Relaxed structures: SrAu3Sn3

One point defect at a time was put into SrAu3Sn3: Au vacancy (7-fold site); Au vacancy (6-fold site). The perfect cell has 28 atoms. Its lattice was held, and the atoms relaxed.

A neutral Au vacancy (7-fold site) in SrAu3Sn3 (Pmmn), 28-atom cell, relaxed in r2SCAN:
{"group": "Fmm2", "cell": {"a": 9.353, "b": 15.155, "c": 19.076}, "sites": [["Au", "4a", 0, 0, 0.0362], ["Au", "8b", 0.25, 0.25, 0.4605], ["Au", "8c", 0, 0.1387, 0.2966], ["Au", "8c", 0, 0.1401, 0.796], ["Au", "16e", 0.2494, 0.1107, 0.7035], ["Sn", "4a", 0, 0, 0.1921], ["Sn", "4a", 0, 0, 0.6984], ["Sn", "8b", 0.25, 0.25, 0.3054], ["Sn", "8c", 0, 0.1384, 0.4461], ["Sn", "8c", 0, 0.1492, 0.9428], ["Sn", "16e", 0.237, 0.0984, 0.5579], ["Sr", "8c", 0, 0.2455, 0.1396], ["Sr", "8d", 0.2466, 0, 0.8584]]}

A neutral Au vacancy (7-fold site) in SrAu3Sn3 (Pmmn), 28-atom cell, relaxed in PBEsol:
{"group": "Fmm2", "cell": {"a": 9.37, "b": 14.856, "c": 18.915}, "sites": [["Au", "4a", 0, 0, 0.0349], ["Au", "8b", 0.25, 0.25, 0.4619], ["Au", "8c", 0, 0.1391, 0.7929], ["Au", "8c", 0, 0.1392, 0.2961], ["Au", "16e", 0.2493, 0.1099, 0.2059], ["Sn", "4a", 0, 0, 0.1889], ["Sn", "4a", 0, 0, 0.689], ["Sn", "8b", 0.25, 0.25, 0.3092], ["Sn", "8c", 0, 0.1356, 0.446], ["Sn", "8c", 0, 0.1493, 0.9405], ["Sn", "16e", 0.238, 0.0997, 0.5591], ["Sr", "8c", 0, 0.2454, 0.1389], ["Sr", "8d", 0.2451, 0, 0.8594]]}

A neutral Au vacancy (6-fold site) in SrAu3Sn3 (Pmmn), 28-atom cell, relaxed in r2SCAN:
27
Lattice="-4.6766 7.5775 0 -4.6766 -7.5775 0 4.6766 0 9.5379" pbc="T T T"
Au -7.069 -2.13 0.791
Au -2.285 -2.13 0.791
Au -7.002 2.14 0.832
Au -2.351 2.14 0.832
Sn -4.677 3.862 1.037
Sn -4.677 -3.783 1.072
Sr 0 -0.06 1.941
Sr -4.677 0.009 2.116
Sn -2.355 -5.372 3.612
Sn -2.36 -2.179 3.624
Sn -2.322 2.206 3.612
Sn -2.317 5.398 3.624
Au -4.677 -3.776 4.034
Au -4.677 3.807 3.952
Au -2.369 -0.014 5.543
Au 2.369 -0.014 5.543
Sn 0 -1.595 5.917
Sn -4.677 1.602 5.896
Sn -4.677 -1.624 6.032
Sn 0 1.551 5.959
Sr -2.349 -3.776 7.462
Sr -2.327 3.802 7.462
Sn -2.394 -0.028 8.491
Sn 2.394 -0.028 8.491
Au 0 -5.884 8.675
Au 0 -1.634 8.719
Au 0 1.59 8.74

A neutral Au vacancy (6-fold site) in SrAu3Sn3 (Pmmn), 28-atom cell, relaxed in PBEsol:
27
Lattice="-4.6851 7.4278 0 -4.6851 -7.4278 0 4.6851 0 9.4576" pbc="T T T"
Au -7.07 -2.112 0.77
Au -2.3 -2.111 0.77
Au -7.019 2.11 0.792
Au -2.351 2.11 0.792
Sn -4.685 3.788 1.045
Sn -4.685 -3.71 1.127
Sr 0 -0.063 1.933
Sr -4.685 0.013 2.125
Sn -2.365 -5.27 3.561
Sn -2.363 -2.125 3.585
Sn -2.32 2.157 3.561
Sn -2.322 5.303 3.585
Au -4.685 3.735 3.929
Au -4.685 -3.686 4.045
Au -2.362 0 5.477
Au 2.362 0 5.477
Sn -4.685 1.581 5.845
Sn 0 -1.573 5.889
Sn 0 1.538 5.926
Sn -4.685 -1.579 6.04
Sr -2.344 -3.717 7.363
Sr -2.341 3.711 7.363
Sn -2.413 -0.043 8.384
Sn 2.413 -0.043 8.384
Au 0 -5.759 8.613
Au 0 -1.593 8.676
Au 0 1.538 8.69
